Relaxed structures: CaCu4P2

Biaxial strain was applied to CaCu4P2 in the (0001) plane. Positive strain is tensile. Indices refer to the conventional cell of the ordered crystal (R-3m). The atoms and the rest of the lattice relaxed, so that the only stress is the imposed one.

CaCu4P2 (R-3m), relaxed in r2SCAN+D3(BJ)-ATM:
{"group": "R-3m", "cell": {"a": 3.978, "c": 22.204}, "sites": [["Ca", "3a", 0, 0, 0], ["Cu", "6c", 0, 0, 0.1442], ["Cu", "6c", 0, 0, 0.4311], ["P", "6c", 0, 0, 0.2495]]}

CaCu4P2 (R-3m), relaxed in HISS:
{"group": "R-3m", "cell": {"a": 4.038, "c": 22.311}, "sites": [["Ca", "3a", 0, 0, 0], ["Cu", "6c", 0, 0, 0.1429], ["Cu", "6c", 0, 0, 0.4293], ["P", "6c", 0, 0, 0.249]]}

CaCu4P2 (R-3m), -0.5% biaxial strain in the (0001) plane, relaxed in r2SCAN:
{"group": "R-3m", "cell": {"a": 3.974, "c": 22.454}, "sites": [["Ca", "3a", 0, 0, 0], ["Cu", "6c", 0, 0, 0.1445], ["Cu", "6c", 0, 0, 0.4308], ["P", "6c", 0, 0, 0.2491]]}

CaCu4P2 (R-3m), -0.5% biaxial strain in the (0001) plane, relaxed in PBEsol:
{"group": "R-3m", "cell": {"a": 3.947, "c": 22.187}, "sites": [["Ca", "3a", 0, 0, 0], ["Cu", "6c", 0, 0, 0.144], ["Cu", "6c", 0, 0, 0.4307], ["P", "6c", 0, 0, 0.2495]]}

CaCu4P2 (R-3m), -0.5% biaxial strain in the (0001) plane, relaxed in r2SCAN+D3(BJ)-ATM:
{"group": "R-3m", "cell": {"a": 3.958, "c": 22.285}, "sites": [["Ca", "3a", 0, 0, 0], ["Cu", "6c", 0, 0, 0.1442], ["Cu", "6c", 0, 0, 0.4307], ["P", "6c", 0, 0, 0.2494]]}

CaCu4P2 (R-3m), -0.5% biaxial strain in the (0001) plane, relaxed in HISS:
{"group": "R-3m", "cell": {"a": 4.018, "c": 22.376}, "sites": [["Ca", "3a", 0, 0, 0], ["Cu", "6c", 0, 0, 0.1429], ["Cu", "6c", 0, 0, 0.4291], ["P", "6c", 0, 0, 0.2489]]}

CaCu4P2 (R-3m), -0.5% biaxial strain in the (0001) plane, relaxed in HSE06:
{"group": "R-3m", "cell": {"a": 4.023, "c": 22.407}, "sites": [["Ca", "3a", 0, 0, 0], ["Cu", "6c", 0, 0, 0.1432], ["Cu", "6c", 0, 0, 0.4294], ["P", "6c", 0, 0, 0.2492]]}

CaCu4P2 (R-3m), +0.5% biaxial strain in the (0001) plane, relaxed in r2SCAN:
{"group": "R-3m", "cell": {"a": 4.013, "c": 22.298}, "sites": [["Ca", "3a", 0, 0, 0], ["Cu", "6c", 0, 0, 0.1444], ["Cu", "6c", 0, 0, 0.4315], ["P", "6c", 0, 0, 0.2492]]}

CaCu4P2 (R-3m), +0.5% biaxial strain in the (0001) plane, relaxed in PBEsol:
{"group": "R-3m", "cell": {"a": 3.987, "c": 22.031}, "sites": [["Ca", "3a", 0, 0, 0], ["Cu", "6c", 0, 0, 0.1439], ["Cu", "6c", 0, 0, 0.4314], ["P", "6c", 0, 0, 0.2496]]}

CaCu4P2 (R-3m), +0.5% biaxial strain in the (0001) plane, relaxed in r2SCAN+D3(BJ)-ATM:
{"group": "R-3m", "cell": {"a": 3.998, "c": 22.126}, "sites": [["Ca", "3a", 0, 0, 0], ["Cu", "6c", 0, 0, 0.1441], ["Cu", "6c", 0, 0, 0.4314], ["P", "6c", 0, 0, 0.2495]]}

CaCu4P2 (R-3m), +0.5% biaxial strain in the (0001) plane, relaxed in HISS:
{"group": "R-3m", "cell": {"a": 4.058, "c": 22.246}, "sites": [["Ca", "3a", 0, 0, 0], ["Cu", "6c", 0, 0, 0.1428], ["Cu", "6c", 0, 0, 0.4295], ["P", "6c", 0, 0, 0.249]]}

CaCu4P2 (R-3m), +0.5% biaxial strain in the (0001) plane, relaxed in HSE06:
{"group": "R-3m", "cell": {"a": 4.064, "c": 22.282}, "sites": [["Ca", "3a", 0, 0, 0], ["Cu", "6c", 0, 0, 0.1432], ["Cu", "6c", 0, 0, 0.4299], ["P", "6c", 0, 0, 0.2493]]}

CaCu4P2 (R-3m), +1% biaxial strain in the (0001) plane, relaxed in r2SCAN:
{"group": "R-3m", "cell": {"a": 4.033, "c": 22.221}, "sites": [["Ca", "3a", 0, 0, 0], ["Cu", "6c", 0, 0, 0.1444], ["Cu", "6c", 0, 0, 0.4318], ["P", "6c", 0, 0, 0.2493]]}

CaCu4P2 (R-3m), +1% biaxial strain in the (0001) plane, relaxed in PBEsol:
{"group": "R-3m", "cell": {"a": 4.007, "c": 21.951}, "sites": [["Ca", "3a", 0, 0, 0], ["Cu", "6c", 0, 0, 0.1439], ["Cu", "6c", 0, 0, 0.4317], ["P", "6c", 0, 0, 0.2497]]}

CaCu4P2 (R-3m), +1% biaxial strain in the (0001) plane, relaxed in r2SCAN+D3(BJ)-ATM:
{"group": "R-3m", "cell": {"a": 4.018, "c": 22.048}, "sites": [["Ca", "3a", 0, 0, 0], ["Cu", "6c", 0, 0, 0.1441], ["Cu", "6c", 0, 0, 0.4317], ["P", "6c", 0, 0, 0.2496]]}

CaCu4P2 (R-3m), +1% biaxial strain in the (0001) plane, relaxed in HISS:
{"group": "R-3m", "cell": {"a": 4.079, "c": 22.19}, "sites": [["Ca", "3a", 0, 0, 0], ["Cu", "6c", 0, 0, 0.1428], ["Cu", "6c", 0, 0, 0.4298], ["P", "6c", 0, 0, 0.249]]}

CaCu4P2 (R-3m), +1% biaxial strain in the (0001) plane, relaxed in HSE06:
{"group": "R-3m", "cell": {"a": 4.084, "c": 22.214}, "sites": [["Ca", "3a", 0, 0, 0], ["Cu", "6c", 0, 0, 0.1432], ["Cu", "6c", 0, 0, 0.4301], ["P", "6c", 0, 0, 0.2494]]}

CaCu4P2 (R-3m), +1% biaxial strain in the (0001) plane, other dimensions held, relaxed in r2SCAN:
{"group": "R-3m", "cell": {"a": 4.033, "c": 22.373}, "sites": [["Ca", "3a", 0, 0, 0], ["Cu", "6c", 0, 0, 0.1446], ["Cu", "6c", 0, 0, 0.4317], ["P", "6c", 0, 0, 0.249]]}

CaCu4P2 (R-3m), +1% biaxial strain in the (0001) plane, other dimensions held, relaxed in PBEsol:
{"group": "R-3m", "cell": {"a": 4.007, "c": 22.106}, "sites": [["Ca", "3a", 0, 0, 0], ["Cu", "6c", 0, 0, 0.144], ["Cu", "6c", 0, 0, 0.4317], ["P", "6c", 0, 0, 0.2493]]}

CaCu4P2 (R-3m), +1% biaxial strain in the (0001) plane, other dimensions held, relaxed in r2SCAN+D3(BJ)-ATM:
{"group": "R-3m", "cell": {"a": 4.018, "c": 22.205}, "sites": [["Ca", "3a", 0, 0, 0], ["Cu", "6c", 0, 0, 0.1443], ["Cu", "6c", 0, 0, 0.4316], ["P", "6c", 0, 0, 0.2493]]}

CaCu4P2 (R-3m), +1% biaxial strain in the (0001) plane, other dimensions held, relaxed in HISS:
{"group": "R-3m", "cell": {"a": 4.079, "c": 22.309}, "sites": [["Ca", "3a", 0, 0, 0], ["Cu", "6c", 0, 0, 0.1429], ["Cu", "6c", 0, 0, 0.4297], ["P", "6c", 0, 0, 0.2488]]}

CaCu4P2 (R-3m), +1% biaxial strain in the (0001) plane, other dimensions held, relaxed in HSE06:
{"group": "R-3m", "cell": {"a": 4.084, "c": 22.34}, "sites": [["Ca", "3a", 0, 0, 0], ["Cu", "6c", 0, 0, 0.1433], ["Cu", "6c", 0, 0, 0.4301], ["P", "6c", 0, 0, 0.2491]]}
